Relaxed structures: MgLa7

One point defect at a time was put into MgLa7: La-on-Mg antisite; La vacancy (next to 12 La); Mg-on-La antisite (next to 12 La). The perfect cell has 32 atoms. Its lattice was held, and the atoms relaxed.

A neutral La-on-Mg antisite in MgLa7 (Fm-3m), 32-atom cell, relaxed in r2SCAN:
{"group": "Pm-3m", "cell": {"a": 10.383}, "sites": [["La", "1a", 0, 0, 0], ["La", "1b", 0.5, 0.5, 0.5], ["La", "3c", 0, 0.5, 0.5], ["La", "12i", 0, 0.2512, 0.2512], ["La", "12j", 0.2449, 0.2449, 0.5], ["Mg", "3d", 0, 0, 0.5]]}

A neutral La-on-Mg antisite in MgLa7 (Fm-3m), 32-atom cell, relaxed in PBEsol:
{"group": "Pm-3m", "cell": {"a": 10.121}, "sites": [["La", "1a", 0, 0, 0], ["La", "1b", 0.5, 0.5, 0.5], ["La", "3c", 0, 0.5, 0.5], ["La", "12i", 0, 0.2512, 0.2512], ["La", "12j", 0.2451, 0.2451, 0.5], ["Mg", "3d", 0, 0, 0.5]]}

A neutral La-on-Mg antisite in MgLa7 (Fm-3m), 32-atom cell, relaxed in r2SCAN+SOC:
{"group": "Pm-3m", "cell": {"a": 10.387}, "sites": [["La", "1a", 0, 0, 0], ["La", "1b", 0.5, 0.5, 0.5], ["La", "3c", 0, 0.5, 0.5], ["La", "12i", 0, 0.2512, 0.2512], ["La", "12j", 0.2449, 0.2449, 0.5], ["Mg", "3d", 0, 0, 0.5]]}

A neutral La vacancy (next to 12 La) in MgLa7 (Fm-3m), 32-atom cell, relaxed in r2SCAN:
{"group": "Pm-3m", "cell": {"a": 10.383}, "sites": [["La", "3c", 0, 0.5, 0.5], ["La", "12i", 0, 0.2568, 0.2568], ["La", "12j", 0.2437, 0.2437, 0.5], ["Mg", "1b", 0.5, 0.5, 0.5], ["Mg", "3d", 0, 0, 0.5]]}

A neutral La vacancy (next to 12 La) in MgLa7 (Fm-3m), 32-atom cell, relaxed in PBEsol:
{"group": "Pm-3m", "cell": {"a": 10.121}, "sites": [["La", "3c", 0, 0.5, 0.5], ["La", "12i", 0, 0.2537, 0.2537], ["La", "12j", 0.246, 0.246, 0.5], ["Mg", "1b", 0.5, 0.5, 0.5], ["Mg", "3d", 0, 0, 0.5]]}

A neutral La vacancy (next to 12 La) in MgLa7 (Fm-3m), 32-atom cell, relaxed in r2SCAN+SOC:
{"group": "Pm-3m", "cell": {"a": 10.387}, "sites": [["La", "3c", 0, 0.5, 0.5], ["La", "12i", 0, 0.2566, 0.2566], ["La", "12j", 0.2438, 0.2438, 0.5], ["Mg", "1b", 0.5, 0.5, 0.5], ["Mg", "3d", 0, 0, 0.5]]}

A neutral Mg-on-La antisite (next to 12 La) in MgLa7 (Fm-3m), 32-atom cell, relaxed in r2SCAN:
{"group": "Pm-3m", "cell": {"a": 10.383}, "sites": [["La", "3c", 0, 0.5, 0.5], ["La", "12i", 0, 0.2535, 0.2535], ["La", "12j", 0.2456, 0.2456, 0.5], ["Mg", "1a", 0, 0, 0], ["Mg", "1b", 0.5, 0.5, 0.5], ["Mg", "3d", 0, 0, 0.5]]}

A neutral Mg-on-La antisite (next to 12 La) in MgLa7 (Fm-3m), 32-atom cell, relaxed in PBEsol:
{"group": "Pm-3m", "cell": {"a": 10.121}, "sites": [["La", "3c", 0, 0.5, 0.5], ["La", "12i", 0, 0.2523, 0.2523], ["La", "12j", 0.2479, 0.2479, 0.5], ["Mg", "1a", 0, 0, 0], ["Mg", "1b", 0.5, 0.5, 0.5], ["Mg", "3d", 0, 0, 0.5]]}

A neutral Mg-on-La antisite (next to 12 La) in MgLa7 (Fm-3m), 32-atom cell, relaxed in r2SCAN+SOC:
{"group": "Pm-3m", "cell": {"a": 10.387}, "sites": [["La", "3c", 0, 0.5, 0.5], ["La", "12i", 0, 0.2532, 0.2532], ["La", "12j", 0.2459, 0.2459, 0.5], ["Mg", "1a", 0, 0, 0], ["Mg", "1b", 0.5, 0.5, 0.5], ["Mg", "3d", 0, 0, 0.5]]}
